Relaxed structures: LaPtAs

One point defect at a time was put into LaPtAs: La vacancy; Pt vacancy; B interstitial. The perfect cell has 24 atoms. Its lattice was held, and the atoms relaxed.

A neutral La vacancy in LaPtAs (P63/mmc), 24-atom cell, relaxed in r2SCAN:
{"group": "P-3m1", "cell": {"a": 8.736, "c": 8.198}, "sites": [["As", "2d", "1/3", "2/3", 0.7507], ["As", "6i", 0.1645, 0.3291, 0.242], ["La", "1b", 0, 0, 0.5], ["La", "3e", 0, 0.5, 0], ["La", "3f", 0, 0.5, 0.5], ["Pt", "2d", "1/3", "2/3", 0.2582], ["Pt", "6i", 0.1674, 0.3347, 0.7473]]}

A neutral La vacancy in LaPtAs (P63/mmc), 24-atom cell, relaxed in PBEsol:
{"group": "P-3m1", "cell": {"a": 8.671, "c": 8.059}, "sites": [["As", "2d", "1/3", "2/3", 0.7489], ["As", "6i", 0.1643, 0.3285, 0.2397], ["La", "1b", 0, 0, 0.5], ["La", "3e", 0, 0.5, 0], ["La", "3f", 0, 0.5, 0.5], ["Pt", "2d", "1/3", "2/3", 0.2581], ["Pt", "6i", 0.1672, 0.3345, 0.7477]]}

A neutral Pt vacancy in LaPtAs (P63/mmc), 24-atom cell, relaxed in r2SCAN:
{"group": "P-6m2", "cell": {"a": 8.736, "c": 8.198}, "sites": [["As", "1a", 0, 0, 0], ["As", "1f", "2/3", "1/3", 0.5], ["As", "3j", 0.505, 0.01, 0], ["As", "3k", 0.167, 0.3339, 0.5], ["La", "2h", "1/3", "2/3", 0.2442], ["La", "6n", 0.333, 0.1665, 0.2494], ["Pt", "1b", 0, 0, 0.5], ["Pt", "3j", 0.1677, 0.3354, 0], ["Pt", "3k", 0.5, 0.0001, 0.5]]}

A neutral Pt vacancy in LaPtAs (P63/mmc), 24-atom cell, relaxed in PBEsol:
{"group": "P-6m2", "cell": {"a": 8.671, "c": 8.059}, "sites": [["As", "1a", 0, 0, 0], ["As", "1f", "2/3", "1/3", 0.5], ["As", "3j", 0.5056, 0.0111, 0], ["As", "3k", 0.1669, 0.3339, 0.5], ["La", "2h", "1/3", "2/3", 0.2444], ["La", "6n", 0.3327, 0.1663, 0.2494], ["Pt", "1b", 0, 0, 0.5], ["Pt", "3j", 0.1681, 0.3362, 0], ["Pt", "3k", 0.5, 0.0001, 0.5]]}

A neutral B interstitial in LaPtAs (P63/mmc), 24-atom cell, relaxed in r2SCAN:
25
Lattice="0 0 -8.1983 4.3679 -7.5654 0 -4.3679 -7.5654 0" pbc="T T T"
La 2.177 -3.778 -8.133
As -2.146 -6.327 -6.438
As 0.025 -10.16 -6.276
As 2.259 -6.289 -6.276
As 0.055 -2.554 -6.344
Pt 2.169 -8.817 -6.215
Pt -2.129 -8.835 -6.125
Pt 0.035 -5.087 -6.125
Pt 0.088 -12.66 -5.579
La -0.022 -7.553 -4.188
La -1.92 -3.558 -4.194
La -0.062 -0.341 -4.194
La -2.124 -11.383 -4.042
B 0.633 -12.974 -3.644
Pt -2.29 -6.243 -2.441
Pt -0.007 -10.032 -2.047
As -2.176 -8.771 -2.033
As 2.186 -8.827 -2.036
Pt 2.133 -6.326 -2.047
As -0.044 -5.078 -2.033
Pt 0.052 -2.552 -2.002
As -0.137 -12.53 -1.776
La 0.017 -7.575 -0.056
La -4.335 -7.54 -0.018
La -2.189 -3.824 -0.018

A neutral B interstitial in LaPtAs (P63/mmc), 24-atom cell, relaxed in PBEsol:
25
Lattice="0 0 -8.0592 4.3353 -7.5089 0 -4.3353 -7.5089 0" pbc="T T T"
La 2.161 -3.751 -8
As -2.129 -6.28 -6.309
As 0.048 -2.531 -6.255
As 0.021 -10.084 -6.18
As 2.24 -6.239 -6.18
Pt 2.153 -8.752 -6.106
Pt -2.119 -8.773 -6.004
Pt 0.035 -5.042 -6.004
Pt 0.085 -12.564 -5.568
La -0.005 -7.506 -4.11
La -1.911 -3.521 -4.107
La -0.074 -0.339 -4.107
La -2.108 -11.298 -3.971
B 0.62 -12.873 -3.627
Pt -2.277 -6.194 -2.389
Pt -0.005 -9.966 -2.018
As 2.171 -8.763 -1.961
As -2.156 -8.702 -1.999
Pt 2.126 -6.276 -2.018
As -0.045 -5.045 -1.999
Pt 0.051 -2.532 -1.95
As -0.123 -12.444 -1.743
La 0.009 -7.514 -0.051
La -4.293 -7.48 -0.012
La -2.172 -3.805 -0.012
